Relaxed structures: HfMoSe3Te

In HfMoSe3Te, every Hf atom was replaced by Zr or Nb. Each began in the structure of HfMoSe3Te, and the atoms and the lattice relaxed within its symmetry.

HfMoSe3Te (P3m1), relaxed in rVV10 (our DFT code):
{"group": "P3m1", "cell": {"a": 3.546, "c": 13.498}, "sites": [["Hf", "1c", "2/3", "1/3", 0.2665], ["Mo", "1a", 0, 0, 0.7439], ["Se", "1a", 0, 0, 0.3907], ["Se", "1c", "2/3", "1/3", 0.6233], ["Se", "1c", "2/3", "1/3", 0.8645], ["Te", "1a", 0, 0, 0.111]]}

HfMoSe3Te (P3m1), relaxed in vdW-DF-cx (SIESTA):
{"group": "P3m1", "cell": {"a": 3.477, "c": 13.315}, "sites": [["Hf", "1c", "2/3", "1/3", 0.267], ["Mo", "1a", 0, 0, 0.7439], ["Se", "1a", 0, 0, 0.3926], ["Se", "1c", "2/3", "1/3", 0.6211], ["Se", "1c", "2/3", "1/3", 0.8668], ["Te", "1a", 0, 0, 0.1087]]}

ZrMoSe3Te (P3m1), relaxed in vdW-DF-cx (SIESTA):
{"group": "P3m1", "cell": {"a": 3.479, "c": 13.387}, "sites": [["Mo", "1a", 0, 0, 0.744], ["Se", "1a", 0, 0, 0.3943], ["Se", "1c", "2/3", "1/3", 0.6219], ["Se", "1c", "2/3", "1/3", 0.8663], ["Te", "1a", 0, 0, 0.1066], ["Zr", "1c", "2/3", "1/3", 0.2669]]}

NbMoSe3Te (P3m1), spin-polarized, relaxed in r2SCAN+rVV10 (our DFT code):
{"group": "P3m1", "cell": {"a": 3.437, "c": 13.329}, "sites": [["Mo", "1a", 0, 0, 0.7438], ["Nb", "1c", "2/3", "1/3", 0.2643], ["Se", "1a", 0, 0, 0.387], ["Se", "1c", "2/3", "1/3", 0.6227], ["Se", "1c", "2/3", "1/3", 0.8651], ["Te", "1a", 0, 0, 0.1172]]}

NbMoSe3Te (P3m1), spin-polarized, relaxed in rVV10 (our DFT code):
{"group": "P3m1", "cell": {"a": 3.483, "c": 13.373}, "sites": [["Mo", "1a", 0, 0, 0.7438], ["Nb", "1c", "2/3", "1/3", 0.2642], ["Se", "1a", 0, 0, 0.3886], ["Se", "1c", "2/3", "1/3", 0.6208], ["Se", "1c", "2/3", "1/3", 0.8669], ["Te", "1a", 0, 0, 0.1156]]}

NbMoSe3Te (P3m1), spin-polarized, relaxed in vdW-DF-cx (SIESTA):
{"group": "P3m1", "cell": {"a": 3.426, "c": 13.148}, "sites": [["Mo", "1a", 0, 0, 0.7443], ["Nb", "1c", "2/3", "1/3", 0.2635], ["Se", "1a", 0, 0, 0.3902], ["Se", "1c", "2/3", "1/3", 0.6189], ["Se", "1c", "2/3", "1/3", 0.8701], ["Te", "1a", 0, 0, 0.113]]}
